Relaxed structures: SnSiO4

Films of SnSiO4 with (010) faces were cut to different thicknesses. Each has the bulk's composition, and bare surfaces. Indices refer to the conventional cell of the ordered crystal (P21/c). On the tetragonal axes of the simpler crystal in which Si and Sn aren't told apart, (010) is of the type {100}. The in-plane lattice was held at the bulk's, and all atoms relaxed.

The (010) surface of SnSiO4 (P21/c), 4.6 Å film, relaxed in PBEsol (VASP):
12
Lattice="5.2873 0 0 -1.9306 4.9113 0 0 0 17.2088" pbc="T T F"
O 1.4 0.61 6.509
O 3.211 3.515 6.538
Sn 1.818 2.354 7.382
Si -1.714 4.828 7.548
O -0.108 1.607 8.064
O 1.853 4.275 8.347
O -0.79 4.275 8.861
O 2.536 1.607 9.145
Si 0.93 4.828 9.661
Sn -0.826 2.354 9.827
O 4.044 0.61 10.699
O 0.567 3.515 10.671

The (010) surface of SnSiO4 (P21/c), 6.8 Å film, relaxed in PBEsol (VASP):
18
Lattice="5.2873 0 0 -1.9306 4.9113 0 0 0 19.4839" pbc="T T F"
O 1.355 0.742 6.505
O 3.189 3.616 6.55
Sn 1.756 2.492 7.389
Si 0.184 0.019 7.543
O -0.12 1.67 8.089
O 1.811 4.352 8.399
O -0.767 4.326 8.82
O 2.598 1.632 9.048
Si 2.644 0 9.742
Sn -0.965 2.456 9.742
O 0.759 3.28 10.436
O 4.124 0.585 10.664
O 1.545 0.559 11.085
O 3.477 3.241 11.395
Si 3.173 4.892 11.941
Sn 1.6 2.42 12.095
O 0.168 1.295 12.934
O 2.002 4.169 12.979

The (010) surface of SnSiO4 (P21/c), 9.1 Å film, relaxed in PBEsol (VASP):
24
Lattice="5.2873 0 0 -1.9306 4.9113 0 0 0 21.7591" pbc="T T F"
O 1.384 0.688 6.503
O 3.209 3.564 6.545
Sn 1.777 2.44 7.382
Si -1.712 4.87 7.546
O -0.094 1.609 8.092
O 1.844 4.297 8.403
O -0.729 4.255 8.809
O 2.601 1.586 9.056
Si 0.754 4.863 9.725
Sn 4.35 2.375 9.759
O 0.729 3.277 10.467
O 4.096 0.556 10.703
O 1.452 0.556 11.056
O 3.373 3.277 11.293
Sn 1.707 2.375 12.001
Si -1.89 4.863 12.034
O -0.043 1.586 12.703
O 1.915 4.255 12.95
O -0.8 4.297 13.356
O 2.55 1.609 13.667
Si 0.932 4.87 14.213
Sn -0.867 2.44 14.377
O 0.566 3.564 15.214
O 4.027 0.688 15.256
